Relaxed structures: Ti4BN2

One point defect at a time was put into Ti4BN2: B vacancy; N vacancy; Ti vacancy (next to 3 N). The perfect cell has 42 atoms. Its lattice was held, and the atoms relaxed.

A neutral B vacancy in Ti4BN2 (Cmcm), 42-atom cell, relaxed in r2SCAN:
{"group": "Amm2", "cell": {"a": 10.217, "b": 9.138, "c": 9.878}, "sites": [["B", "2b", 0.5, 0, 0.2279], ["B", "4d", 0, 0.1731, 0.9417], ["B", "4e", 0.5, 0.1665, 0.725], ["N", "4c", 0.1853, 0, 0.6963], ["N", "4c", 0.313, 0, 0.9677], ["N", "8f", 0.187, 0.1669, 0.1985], ["N", "8f", 0.3134, 0.1666, 0.4686], ["Ti", "2a", 0, 0, 0.7768], ["Ti", "2b", 0.5, 0, 0.8895], ["Ti", "4c", 0.1351, 0, 0.0651], ["Ti", "4c", 0.2621, 0, 0.3288], ["Ti", "4c", 0.3648, 0, 0.6022], ["Ti", "4d", 0, 0.1566, 0.2804], ["Ti", "4e", 0.5, 0.1689, 0.3909], ["Ti", "8f", 0.1353, 0.1694, 0.5656], ["Ti", "8f", 0.25, 0.1676, 0.8331], ["Ti", "8f", 0.3663, 0.1666, 0.1014]]}

A neutral B vacancy in Ti4BN2 (Cmcm), 42-atom cell, relaxed in PBEsol:
{"group": "Amm2", "cell": {"a": 10.161, "b": 9.05, "c": 9.822}, "sites": [["B", "2b", 0.5, 0, 0.2269], ["B", "4d", 0, 0.1726, 0.9419], ["B", "4e", 0.5, 0.1663, 0.724], ["N", "4c", 0.185, 0, 0.6963], ["N", "4c", 0.313, 0, 0.9679], ["N", "8f", 0.1867, 0.1667, 0.1986], ["N", "8f", 0.3132, 0.1667, 0.4687], ["Ti", "2a", 0, 0, 0.7774], ["Ti", "2b", 0.5, 0, 0.8898], ["Ti", "4c", 0.1351, 0, 0.0651], ["Ti", "4c", 0.2627, 0, 0.3288], ["Ti", "4c", 0.3641, 0, 0.6018], ["Ti", "4d", 0, 0.1564, 0.2813], ["Ti", "4e", 0.5, 0.1691, 0.391], ["Ti", "8f", 0.1352, 0.1696, 0.5656], ["Ti", "8f", 0.2498, 0.1674, 0.8331], ["Ti", "8f", 0.3656, 0.1668, 0.1012]]}

A neutral N vacancy in Ti4BN2 (Cmcm), 42-atom cell, relaxed in r2SCAN:
41
Lattice="4.5688 4.9388 0 -4.5688 4.9388 0 0 0 10.2168" pbc="T T T"
Ti -1.471 4.989 0.019
Ti 1.523 4.976 0.034
Ti 4.517 4.989 0.019
N -0.002 3.615 0.642
N 3.048 3.615 0.642
Ti -1.439 2.233 1.207
Ti 1.523 2.266 1.177
Ti -0.084 7.172 1.207
B 0.018 1.036 2.53
B -1.541 5.975 2.53
B 1.523 6.05 2.495
Ti -3.046 4.336 2.563
Ti 0.012 4.379 2.554
Ti 3.034 4.379 2.554
Ti -1.516 2.258 3.925
Ti 1.523 2.262 3.919
Ti -0.006 7.197 3.925
N -3.046 3.584 4.454
N 0.002 3.59 4.461
N 3.044 3.59 4.461
Ti -1.525 4.922 5.122
Ti 1.523 4.917 5.143
Ti 0.002 9.861 5.122
N -3.046 6.273 5.755
N 0 6.275 5.753
N 3.046 6.275 5.753
Ti 0.004 2.66 6.291
Ti -1.527 7.599 6.291
Ti 1.523 7.604 6.302
B -1.515 3.888 7.63
B 1.523 3.892 7.638
B -0.007 8.827 7.63
Ti -3.046 5.502 7.674
Ti 0 5.521 7.665
Ti 3.046 5.521 7.665
Ti 0.005 2.688 9.038
Ti -1.528 7.627 9.038
Ti 1.523 7.589 9.024
N -3.046 6.247 9.584
N -0.002 6.296 9.572
N 3.048 6.296 9.572

A neutral N vacancy in Ti4BN2 (Cmcm), 42-atom cell, relaxed in PBEsol:
41
Lattice="4.5251 4.9111 0 -4.5251 4.9111 0 0 0 10.1614" pbc="T T T"
Ti 1.508 4.944 0.027
Ti -1.453 4.959 0.005
Ti 4.47 4.959 0.005
N -0.005 3.596 0.642
N 3.022 3.596 0.642
Ti -1.425 2.224 1.202
Ti 1.508 2.259 1.168
Ti -0.084 7.135 1.202
B 0.021 1.036 2.518
Ti -3.017 4.308 2.545
Ti 0.012 4.357 2.541
Ti 3.004 4.357 2.541
B -1.53 5.947 2.518
B 1.508 6.023 2.484
Ti -1.502 2.247 3.907
Ti 1.508 2.251 3.9
Ti -0.006 7.158 3.907
N -3.017 3.563 4.427
N 0.002 3.571 4.435
N 3.015 3.571 4.435
Ti -1.511 4.896 5.09
Ti 1.508 4.892 5.112
Ti 0.003 9.807 5.09
N -3.017 6.238 5.725
N -0.001 6.24 5.724
N 3.017 6.24 5.724
Ti 0.003 2.642 6.252
Ti -1.512 7.553 6.252
Ti 1.508 7.558 6.261
B -1.501 3.858 7.598
B 1.508 3.861 7.597
Ti -3.017 5.474 7.633
Ti 0.001 5.492 7.624
Ti 3.015 5.492 7.624
B -0.008 8.769 7.598
Ti 0.005 2.669 8.994
Ti 1.508 7.548 8.985
Ti -1.513 7.58 8.994
N -3.017 6.211 9.534
N -0.001 6.261 9.521
N 3.018 6.261 9.521

A neutral Ti vacancy (next to 3 N) in Ti4BN2 (Cmcm), 42-atom cell, relaxed in r2SCAN:
41
Lattice="4.5688 4.9388 0 -4.5688 4.9388 0 0 0 10.2168" pbc="T T T"
N -3.046 3.572 0.585
N 0 3.595 0.646
N 3.046 3.595 0.646
Ti -1.527 2.269 1.174
Ti 1.523 2.269 1.185
Ti 0.004 7.207 1.174
Ti -3.046 4.384 2.503
B -0.011 1.063 2.6
Ti 0.007 4.351 2.563
Ti 3.039 4.351 2.563
B -1.512 6.002 2.6
B 1.523 6.004 2.594
Ti 1.523 2.299 3.933
Ti -1.577 2.281 3.992
Ti 0.054 7.22 3.992
N -3.046 3.636 4.408
N -0.02 3.595 4.489
N 3.066 3.595 4.489
Ti -4.514 4.922 5.044
Ti -1.578 4.922 5.044
Ti 1.523 4.998 5.13
N -0.073 6.229 5.737
N 3.119 6.229 5.737
N -3.046 6.274 5.769
Ti -0.033 2.648 6.298
Ti -1.49 7.587 6.298
Ti -0.035 5.508 7.628
Ti 3.081 5.508 7.628
B 1.523 3.915 7.65
Ti -3.046 5.511 7.684
B -1.503 3.92 7.802
B -0.02 8.859 7.802
Ti -0.004 2.662 9.028
Ti -1.519 7.601 9.028
Ti 1.523 7.629 8.976
N -3.046 6.276 9.572
N 0.003 6.282 9.56
N 3.043 6.282 9.56
Ti -1.501 4.92 10.155
Ti 1.523 4.936 10.169
Ti 4.547 4.92 10.155

A neutral Ti vacancy (next to 3 N) in Ti4BN2 (Cmcm), 42-atom cell, relaxed in PBEsol:
41
Lattice="4.5251 4.9111 0 -4.5251 4.9111 0 0 0 10.1614" pbc="T T T"
N -3.017 3.554 0.587
N 0 3.576 0.645
N 3.016 3.576 0.645
Ti -1.511 2.26 1.161
Ti 1.508 2.258 1.174
Ti 0.003 7.171 1.161
Ti 0.006 4.327 2.548
Ti 3.011 4.327 2.548
Ti -3.017 4.36 2.491
B -0.012 1.069 2.584
B -1.497 5.98 2.584
B 1.508 5.98 2.578
Ti 1.508 2.288 3.918
Ti -1.559 2.273 3.975
Ti 0.051 7.184 3.975
N -3.017 3.609 4.389
N -0.018 3.578 4.461
N 3.035 3.578 4.461
Ti -4.47 4.889 5.029
Ti -1.563 4.889 5.029
Ti 1.508 4.959 5.096
N -3.017 6.239 5.738
N -0.058 6.202 5.711
N 3.075 6.202 5.711
Ti -0.032 2.628 6.258
Ti -1.476 7.54 6.258
B 1.508 3.877 7.613
Ti -3.017 5.482 7.638
Ti -0.027 5.487 7.584
Ti 3.043 5.487 7.584
B -1.491 3.884 7.735
B -0.017 8.795 7.735
Ti 1.508 7.573 8.939
Ti -0.001 2.644 8.985
Ti -1.507 7.555 8.985
N -3.017 6.241 9.517
N 0.003 6.246 9.506
N 3.014 6.246 9.506
Ti -1.49 4.895 10.106
Ti 1.508 4.907 10.124
Ti 4.506 4.895 10.106
